Relaxed structures: Cu3PS4

In Cu3PS4, one P atom in 4 was replaced by B or Bi. All runs used one cell of 32 atoms, in which the atoms and the lattice relaxed.

Cu3PS4 (Pmn21), relaxed in r2SCAN+SOC:
{"group": "Pmn2_1", "cell": {"a": 7.221, "b": 6.29, "c": 6.038}, "sites": [["Cu", "2a", 0, 0.8484, 0.9973], ["Cu", "4b", 0.247, 0.6752, 0.4896], ["P", "2a", 0, 0.1744, 0.4999], ["S", "2a", 0, 0.1787, 0.1552], ["S", "2a", 0, 0.8644, 0.6203], ["S", "4b", 0.2372, 0.332, 0.6155]]}

B substituting for P in Cu3PS4 (Pmn21), 1 in 4, relaxed in r2SCAN:
32
Lattice="0 6.2354 6.0202 0 -6.2379 6.0229 7.1481 0.0013 -6.0216" pbc="T T T"
S 5.272 -2.073 -0.704
S 3.573 0.875 -0.73
P 3.571 -1.083 0.003
Cu 5.413 1.996 0.027
Cu 5.35 -4.223 0.132
S 3.581 -1.114 2.089
S 3.567 5.122 2.088
S 0 -0.726 2.336
S 5.436 2.073 2.298
S 5.564 -4.237 2.356
S 1.584 1.999 2.354
Cu 3.638 -5.261 3.028
Cu 3.511 0.975 3.027
B 0 1.082 3.021
Cu 5.39 -2.096 3.052
Cu 1.717 -1.986 3.052
Cu 1.758 4.14 3.051
Cu 5.431 4.251 3.051
S 0 1.105 4.957
S 0 -5.125 5.088
S 1.876 -2.075 5.318
S 5.287 -2.069 5.318
S 3.575 0.873 5.292
S 1.861 4.168 5.316
P 3.577 -1.085 6.024
Cu 0 -0.877 6.023
Cu 1.736 1.995 6.049
Cu 0 5.299 6.129
Cu 1.798 -4.225 6.154
S 0 -0.878 8.295
S 1.712 2.072 8.32
P 0 1.084 9.03

B substituting for P in Cu3PS4 (Pmn21), 1 in 4, relaxed in PBEsol:
32
Lattice="0 6.1889 5.9744 0 -6.1918 5.9775 7.0742 0.0015 -5.976" pbc="T T T"
S 5.242 -2.069 -0.703
S 3.537 0.891 -0.737
P 3.534 -1.072 0.003
Cu 5.352 1.984 0.033
Cu 5.291 -4.187 0.127
S 3.542 -1.105 2.099
S 3.532 5.086 2.097
S 5.498 -4.202 2.336
S 0 -0.725 2.312
S 1.576 1.988 2.335
S 5.358 2.07 2.274
Cu 3.59 -5.225 3
Cu 5.335 -2.078 3.034
Cu 1.699 -1.979 3.034
Cu 3.484 0.966 2.998
B 0 1.074 2.996
Cu 1.739 4.112 3.033
Cu 5.375 4.212 3.033
S 0 1.095 4.925
S 0 -5.092 5.077
S 3.537 0.889 5.239
S 1.833 -2.071 5.273
S 5.255 -2.067 5.271
S 1.819 4.123 5.27
P 3.541 -1.073 5.979
Cu 0 -0.875 5.974
Cu 1.722 1.983 6.009
Cu 1.783 -4.188 6.103
Cu 0 5.256 6.074
S 0 -0.893 8.218
S 1.716 2.069 8.25
P 0 1.073 8.963

B substituting for P in Cu3PS4 (Pmn21), 1 in 4, relaxed in r2SCAN+SOC:
32
Lattice="0 6.2354 6.0198 0 -6.2378 6.0223 7.1483 0.0012 -6.021" pbc="T T T"
S 5.272 -2.073 -0.704
S 3.573 0.875 -0.729
P 3.571 -1.083 0.003
Cu 5.412 1.996 0.027
Cu 5.35 -4.222 0.131
S 3.581 -1.115 2.089
S 3.567 5.122 2.088
S 0 -0.727 2.337
S 5.436 2.073 2.298
S 5.563 -4.238 2.355
S 1.585 1.999 2.354
Cu 3.638 -5.262 3.028
Cu 3.511 0.974 3.027
B 0 1.082 3.02
Cu 5.39 -2.097 3.052
Cu 1.718 -1.986 3.051
Cu 1.758 4.14 3.05
Cu 5.431 4.25 3.05
S 0 1.105 4.957
S 0 -5.125 5.088
S 1.876 -2.074 5.317
S 5.287 -2.068 5.317
S 3.576 0.873 5.292
S 1.861 4.168 5.316
P 3.577 -1.085 6.024
Cu 0 -0.876 6.023
Cu 1.736 1.995 6.048
Cu 0 5.299 6.128
Cu 1.798 -4.223 6.152
S 0 -0.878 8.295
S 1.712 2.072 8.319
P 0 1.084 9.029

B substituting for P in Cu3PS4 (Pmn21), 1 in 4, relaxed in HSE06:
32
Lattice="0 6.3124 6.0639 0 -6.3073 6.0587 7.1778 -0.0025 -6.0613" pbc="T T T"
S 5.275 -2.094 -0.69
S 3.592 0.828 -0.72
P 3.585 -1.116 -0.006
Cu 5.43 2.004 0.035
Cu 5.362 -4.281 0.14
S 3.586 -1.145 2.067
S 3.592 5.165 2.07
S 0 -0.68 2.349
S 5.482 2.093 2.338
S 5.596 -4.29 2.385
S 1.582 2.02 2.388
Cu 3.66 -5.348 3.035
Cu 3.518 0.962 3.037
B 0 1.115 3.047
Cu 5.422 -2.122 3.057
Cu 1.691 -1.995 3.061
Cu 1.756 4.188 3.059
Cu 5.486 4.315 3.063
S 0 1.147 4.969
S 0 -5.162 5.088
S 3.586 0.83 5.341
S 1.903 -2.091 5.372
S 5.288 -2.084 5.365
S 1.89 4.226 5.367
P 3.593 -1.114 6.056
Cu 0 -0.836 6.053
Cu 1.748 2.007 6.096
Cu 1.816 -4.278 6.201
Cu 0 5.397 6.167
S 0 -0.824 8.361
S 1.696 2.095 8.399
P 0 1.118 9.091

Bi substituting for P in Cu3PS4 (Pmn21), 1 in 4, relaxed in r2SCAN:
32
Lattice="0 6.3859 6.1171 0 -6.3782 6.1091 7.3432 -0.0038 -6.1131" pbc="T T T"
S 3.698 0.865 -0.759
S 5.422 -2.061 -0.729
Cu 5.448 -4.266 -0.016
P 3.678 -1.09 -0.026
Cu 5.443 2.109 0.158
S 3.61 -1.09 2.068
S 3.733 5.292 2.072
S 5.291 -4.081 2.218
S 0 -1.297 2.157
S 2.052 2.301 2.222
S 5.6 2.041 2.428
Cu 3.662 -5.412 3.064
Cu 1.842 -2.148 3.106
Cu 5.429 -2.001 3.089
Cu 3.681 0.97 3.068
Bi 0 1.066 3.056
Cu 5.501 4.234 3.11
Cu 1.914 4.381 3.093
S 0 -5.249 5.205
S 1.921 -2.058 5.384
S 5.345 -2.127 5.373
S 3.645 0.869 5.354
S 1.999 4.255 5.377
S 0 1.188 5.572
Cu 1.895 -4.262 6.098
P 3.665 -1.086 6.087
Cu 0 5.367 6.055
Cu 0 -0.965 6.236
Cu 1.9 2.113 6.272
S 0 -0.906 8.54
S 1.743 2.045 8.541
P 0 1.081 9.214

Bi substituting for P in Cu3PS4 (Pmn21), 1 in 4, relaxed in PBEsol:
32
Lattice="0 6.3276 6.0675 0 -6.3195 6.0591 7.2795 -0.004 -6.0633" pbc="T T T"
S 3.668 0.888 -0.758
S 5.397 -2.053 -0.73
Cu 5.403 -4.228 -0.023
P 3.645 -1.078 -0.024
Cu 5.388 2.093 0.154
S 0 -1.315 2.128
S 3.577 -1.079 2.081
S 3.702 5.244 2.085
S 5.22 -4.032 2.19
S 2.06 2.292 2.194
S 5.527 2.036 2.401
Cu 3.63 -5.368 3.046
Bi 0 1.055 3.025
Cu 1.835 -2.121 3.082
Cu 5.389 -1.976 3.07
Cu 3.65 0.956 3.05
Cu 5.445 4.203 3.086
Cu 1.891 4.347 3.075
S 0 -5.203 5.189
S 5.325 -2.118 5.324
S 1.882 -2.049 5.334
S 3.611 0.892 5.305
S 1.955 4.206 5.328
S 0 1.169 5.548
Cu 1.877 -4.224 6.04
P 3.635 -1.074 6.04
Cu 0 5.311 5.994
Cu 0 -0.974 6.177
Cu 1.891 2.097 6.217
S 0 -0.927 8.455
S 1.753 2.04 8.465
P 0 1.071 9.134

Bi substituting for P in Cu3PS4 (Pmn21), 1 in 4, relaxed in r2SCAN+SOC:
32
Lattice="0 6.3862 6.1174 0 -6.3781 6.1089 7.3434 -0.0041 -6.1131" pbc="T T T"
S 3.698 0.865 -0.759
S 5.422 -2.061 -0.73
Cu 5.448 -4.266 -0.016
P 3.678 -1.09 -0.027
Cu 5.444 2.108 0.159
S 3.609 -1.089 2.067
S 3.734 5.293 2.071
S 5.29 -4.081 2.216
S 0 -1.296 2.156
S 2.053 2.301 2.22
S 5.6 2.042 2.428
Cu 3.663 -5.41 3.063
Cu 1.84 -2.148 3.104
Cu 5.427 -2.002 3.088
Cu 3.68 0.972 3.067
Bi 0 1.067 3.06
Cu 5.503 4.235 3.109
Cu 1.916 4.38 3.092
S 0 -5.25 5.205
S 1.921 -2.057 5.383
S 5.345 -2.127 5.372
S 3.645 0.869 5.354
S 1.999 4.255 5.376
S 0 1.186 5.577
Cu 1.895 -4.261 6.097
P 3.665 -1.086 6.086
Cu 0 5.366 6.055
Cu 0 -0.965 6.239
Cu 1.899 2.112 6.272
S 0 -0.907 8.542
S 1.743 2.046 8.541
P 0 1.081 9.214

Bi substituting for P in Cu3PS4 (Pmn21), 1 in 4, relaxed in HSE06:
32
Lattice="0 6.438 6.1546 0 -6.4285 6.1447 7.4067 -0.0048 -6.1496" pbc="T T T"
S 3.728 0.823 -0.756
S 5.433 -2.074 -0.711
Cu 5.486 -4.32 -0.019
P 3.711 -1.114 -0.028
Cu 5.481 2.114 0.145
S 3.65 -1.121 2.045
S 3.756 5.313 2.05
S 0 -1.212 2.21
S 5.387 -4.146 2.257
S 2.019 2.288 2.262
S 5.69 2.059 2.446
Cu 3.677 -5.476 3.068
Cu 1.858 -2.153 3.127
Cu 5.488 -2.012 3.109
Cu 3.73 0.958 3.073
Bi 0 1.1 3.081
Cu 5.548 4.28 3.132
Cu 1.919 4.421 3.114
S 0 -5.271 5.198
S 1.973 -2.069 5.438
S 5.366 -2.128 5.423
S 3.679 0.828 5.394
S 2.041 4.305 5.428
S 0 1.205 5.546
Cu 1.921 -4.315 6.13
P 3.696 -1.11 6.122
Cu 0 5.448 6.097
Cu 0 -0.952 6.274
Cu 1.926 2.119 6.294
S 0 -0.86 8.604
S 1.717 2.064 8.595
P 0 1.105 9.269
